Pd2Sn3Pb (Pn-3m)

This crystal was derived from CuSn2 (R-3m) by replacing 25% of the Sn by Pb in an ordered pattern, then replacing Cu by Pd.

r2SCAN: meta-GGA DFT (our DFT code), gave the structure
PBEsol: plane-wave DFT (our DFT code), relaxed for itself

Computing times, on virtual CPUs of a shared AMD EPYC server
Method | k-points | One run
r2SCAN (our DFT code) | 5×5×5 | 30 s on 1 CPU
PBEsol (our DFT code) | 5×5×5 | 33 s on 1 CPU
SCAN+rVV10 (VASP) | 5×5×5 | not given
r2SCAN (our DFT code, second run) | 5×5×5 | 26 s on 1 CPU
One run is the wall time to compute the 12-atom cell from scratch, at fixed geometry with those k-points, plus any analysis of its bands, orbitals and charges, which differs between methods.

r2SCAN: This metal's shear constants change too much with the k-mesh or smearing to give. The density of states is a broadened average over interpolated bands, and can be 20% or more from the value at the Fermi level itself.

The crystal is cubic (Pn-3m). Its primitive cell in JSON:
{"lattice_angstrom": [[-4.6396, -2.6787, 3.7882], [-4.6396, 2.6787, -3.7882], [0.0, -5.3574, -3.7882]], "species": ["Pd", "Pd", "Pd", "Pd", "Sn", "Sn", "Sn", "Sn", "Sn", "Sn", "Pb", "Pb"], "fractional": [[0.0, 0.0, 0.0], [0.0, 0.5, 0.5], [0.5, 0.0, 0.5], [0.5, 0.5, 0.0], [0.25, 0.75, 0.75], [0.25, 0.25, 0.25], [0.75, 0.25, 0.75], [0.75, 0.25, 0.25], [0.75, 0.75, 0.75], [0.25, 0.75, 0.25], [0.75, 0.75, 0.25], [0.25, 0.25, 0.75]]}

Property | Method and value
Formation energy (eV/atom) | r2SCAN gives −0.301, PBEsol gives −0.359
Volume per atom (Å³) | r2SCAN gives 23.54, PBEsol gives 23.09
Bulk modulus (GPa) | r2SCAN gives 82, PBEsol gives 86
Density of states within 0.4 eV of E_F (states/eV per atom) | r2SCAN gives 0.38, PBEsol gives 0.40

It has no band gap in r2SCAN. With 7×7×7 k-points in place of 5×5×5, r2SCAN gives a density of states within 0.4 eV of E_F of 0.43 states/eV per atom.

At 0 K, PBEsol finds no imaginary vibration at the zone centre, though the machine-learned potential PET-OMat-S finds almost no stiffness against one strain.